Relaxed structures: LiBi

In LiBi, every Li atom was replaced by Na, Mg, Ag or In. Each began in the structure of LiBi, and the atoms and the lattice relaxed within its symmetry.

LiBi (P63/mmc), unstable to distortion according to a learned potential, relaxed in PBEsol (VASP):
{"group": "P6_3/mmc", "cell": {"a": 4.433, "c": 5.283}, "sites": [["Bi", "2c", "1/3", "2/3", 0.25], ["Li", "2a", 0, 0, 0]]}

NaBi (P63/mmc), unstable to distortion according to a learned potential, relaxed in r2SCAN (VASP):
{"group": "P6_3/mmc", "cell": {"a": 4.982, "c": 5.648}, "sites": [["Bi", "2c", "1/3", "2/3", 0.25], ["Na", "2a", 0, 0, 0]]}

NaBi (P63/mmc), unstable to distortion according to a learned potential, relaxed in PBEsol (VASP):
{"group": "P6_3/mmc", "cell": {"a": 4.967, "c": 5.562}, "sites": [["Bi", "2c", "1/3", "2/3", 0.25], ["Na", "2a", 0, 0, 0]]}

MgBi (P63/mmc), unstable to distortion according to a learned potential, relaxed in r2SCAN (VASP):
{"group": "P6_3/mmc", "cell": {"a": 4.564, "c": 6.189}, "sites": [["Bi", "2c", "1/3", "2/3", 0.25], ["Mg", "2a", 0, 0, 0]]}

MgBi (P63/mmc), unstable to distortion according to a learned potential, relaxed in PBEsol (VASP):
{"group": "P6_3/mmc", "cell": {"a": 4.551, "c": 6.138}, "sites": [["Bi", "2c", "1/3", "2/3", 0.25], ["Mg", "2a", 0, 0, 0]]}

AgBi (P63/mmc), unstable to distortion according to a learned potential, relaxed in r2SCAN (VASP):
{"group": "P6_3/mmc", "cell": {"a": 4.58, "c": 5.644}, "sites": [["Ag", "2a", 0, 0, 0], ["Bi", "2c", "1/3", "2/3", 0.25]]}

AgBi (P63/mmc), unstable to distortion according to a learned potential, relaxed in PBEsol (VASP):
{"group": "P6_3/mmc", "cell": {"a": 4.536, "c": 5.563}, "sites": [["Ag", "2a", 0, 0, 0], ["Bi", "2c", "1/3", "2/3", 0.25]]}

InBi (P63/mmc), relaxed in r2SCAN (VASP):
{"group": "P6_3/mmc", "cell": {"a": 4.38, "c": 7.461}, "sites": [["Bi", "2c", "1/3", "2/3", 0.25], ["In", "2a", 0, 0, 0]]}

InBi (P63/mmc), relaxed in PBEsol (VASP):
{"group": "P6_3/mmc", "cell": {"a": 4.314, "c": 7.469}, "sites": [["Bi", "2c", "1/3", "2/3", 0.25], ["In", "2a", 0, 0, 0]]}

MgBi (P63/mmc), held on the lattice of LiBi, relaxed in r2SCAN (VASP):
{"group": "P6_3/mmc", "cell": {"a": 4.474, "c": 5.345}, "sites": [["Bi", "2c", "1/3", "2/3", 0.25], ["Mg", "2a", 0, 0, 0]]}

MgBi (P63/mmc), held on the lattice of LiBi, relaxed in PBEsol (VASP):
{"group": "P6_3/mmc", "cell": {"a": 4.433, "c": 5.282}, "sites": [["Bi", "2c", "1/3", "2/3", 0.25], ["Mg", "2a", 0, 0, 0]]}
